Relaxed structures: Ga8P3As2Sb3

Biaxial strain was applied to Ga8P3As2Sb3 in the (100) plane. Positive strain is tensile. Indices refer to the conventional cell of the ordered crystal (Pm). The atoms and the rest of the lattice relaxed, so that the only stress is the imposed one.

Ga8P3As2Sb3 (Pm), -1.2% biaxial strain in the (100) plane, relaxed in PBE (VASP):
{"group": "Pm", "cell": {"a": 7.062, "b": 8.153, "c": 7.164, "beta": 109.09}, "sites": [["As", "2c", 0.3742, 0.2435, 0.626], ["Ga", "1a", 0.5187, 0, 0.5141], ["Ga", "1a", 0.981, 0, 0.9867], ["Ga", "1b", 0.4854, 0.5, 0.5097], ["Ga", "1b", 0.9854, 0.5, 0.0177], ["Ga", "2c", 0.5174, 0.2487, 0.9923], ["Ga", "2c", 0.9967, 0.2314, 0.4893], ["P", "1a", 0.8759, 0, 0.6257], ["P", "2c", 0.8753, 0.2441, 0.125], ["Sb", "1a", 0.3749, 0, 0.1272], ["Sb", "1b", 0.3757, 0.5, 0.1266], ["Sb", "1b", 0.8757, 0.5, 0.6271]]}

Ga8P3As2Sb3 (Pm), +1.2% biaxial strain in the (100) plane, relaxed in PBE (VASP):
{"group": "Pm", "cell": {"a": 7.11, "b": 8.352, "c": 7.234, "beta": 109.74}, "sites": [["As", "2c", 0.6243, 0.2437, 0.3748], ["Ga", "1a", 0.5151, 0, 0.5182], ["Ga", "1a", 0.9888, 0, 0.9818], ["Ga", "1b", 0.0187, 0.5, 0.9857], ["Ga", "1b", 0.5107, 0.5, 0.4849], ["Ga", "2c", 0.4927, 0.2315, 0.998], ["Ga", "2c", 0.9963, 0.2488, 0.5191], ["P", "1a", 0.6238, 0, 0.8743], ["P", "2c", 0.1244, 0.2444, 0.8753], ["Sb", "1a", 0.1229, 0, 0.3745], ["Sb", "1b", 0.1217, 0.5, 0.3738], ["Sb", "1b", 0.6231, 0.5, 0.8724]]}

Ga8P3As2Sb3 (Pm), +2.4% biaxial strain in the (100) plane, relaxed in PBE (VASP):
{"group": "Pm", "cell": {"a": 7.088, "b": 8.451, "c": 7.32, "beta": 110.04}, "sites": [["As", "2c", 0.6234, 0.2439, 0.3751], ["Ga", "1a", 0.5157, 0, 0.5182], ["Ga", "1a", 0.9897, 0, 0.9821], ["Ga", "1b", 0.0192, 0.5, 0.986], ["Ga", "1b", 0.5112, 0.5, 0.485], ["Ga", "2c", 0.4941, 0.2315, 0.9984], ["Ga", "2c", 0.9977, 0.2489, 0.5196], ["P", "1a", 0.6231, 0, 0.8738], ["P", "2c", 0.1241, 0.2445, 0.8751], ["Sb", "1a", 0.1211, 0, 0.3743], ["Sb", "1b", 0.1198, 0.5, 0.3731], ["Sb", "1b", 0.6215, 0.5, 0.8713]]}

Ga8P3As2Sb3 (Pm), +2.4% biaxial strain in the (100) plane, other dimensions held, relaxed in PBE (VASP):
{"group": "Pm", "cell": {"a": 7.154, "b": 8.451, "c": 7.32, "beta": 109.76}, "sites": [["As", "2c", 0.6242, 0.2439, 0.3753], ["Ga", "1a", 0.5152, 0, 0.5182], ["Ga", "1a", 0.9891, 0, 0.9821], ["Ga", "1b", 0.0186, 0.5, 0.9861], ["Ga", "1b", 0.5108, 0.5, 0.4853], ["Ga", "2c", 0.4931, 0.2316, 0.998], ["Ga", "2c", 0.9967, 0.2488, 0.5189], ["P", "1a", 0.6235, 0, 0.8741], ["P", "2c", 0.1242, 0.2445, 0.8747], ["Sb", "1a", 0.1224, 0, 0.3747], ["Sb", "1b", 0.1214, 0.5, 0.3737], ["Sb", "1b", 0.6227, 0.5, 0.8719]]}
